Relaxed structures: Y3AlO6

Shear strain was applied to Y3AlO6 between [100] and [010]. The strain is the decrease of the right angle between them, in hundredths of a radian. Indices refer to the conventional cell of the ordered crystal (Cm). Only the atoms relaxed in the strained cells.

Y3AlO6 (Cm), +0.75% shear strain between [100] and [010], relaxed in PBE (VASP):
10
Lattice="0.0131 3.4874 0 2.2035 0.0083 -5.5624 -6.9119 -1.7696 -0.0018" pbc="T T T"
O -4.467 1.73 -5.13
Y 0.175 0.002 -4.51
Y -3.677 -0.014 -3.959
O 1.112 1.75 -2.863
O -1.226 -0.008 -2.567
O -3.338 1.731 -2.569
Al -1.684 1.736 -1.945
Y -5.187 1.725 -1.247
O -1.898 1.739 -0.216
O -4.382 -0.02 -0.034

Y3AlO6 (Cm), +1.5% shear strain between [100] and [010], relaxed in PBE (VASP):
10
Lattice="0.0262 3.4874 0 2.2035 0.0165 -5.5624 -6.9184 -1.7954 -0.0018" pbc="T T T"
O -4.46 1.716 -5.13
Y 0.175 0.005 -4.51
Y -3.677 -0.029 -3.959
O 1.119 1.757 -2.863
O -1.226 -0.017 -2.567
O -3.332 1.718 -2.569
Al -1.677 1.729 -1.945
Y -5.18 1.706 -1.247
O -1.892 1.734 -0.216
O -4.382 -0.04 -0.034

Y3AlO6 (Cm), +2.25% shear strain between [100] and [010], relaxed in PBE (VASP):
10
Lattice="0.0393 3.4874 0 2.2035 0.0248 -5.5624 -6.925 -1.8213 -0.0018" pbc="T T T"
O -4.454 1.702 -5.13
Y 0.175 0.007 -4.51
Y -3.677 -0.043 -3.959
O 1.126 1.763 -2.863
O -1.226 -0.025 -2.567
O -3.326 1.705 -2.569
Al -1.671 1.721 -1.945
Y -5.174 1.687 -1.247
O -1.885 1.729 -0.216
O -4.382 -0.06 -0.035
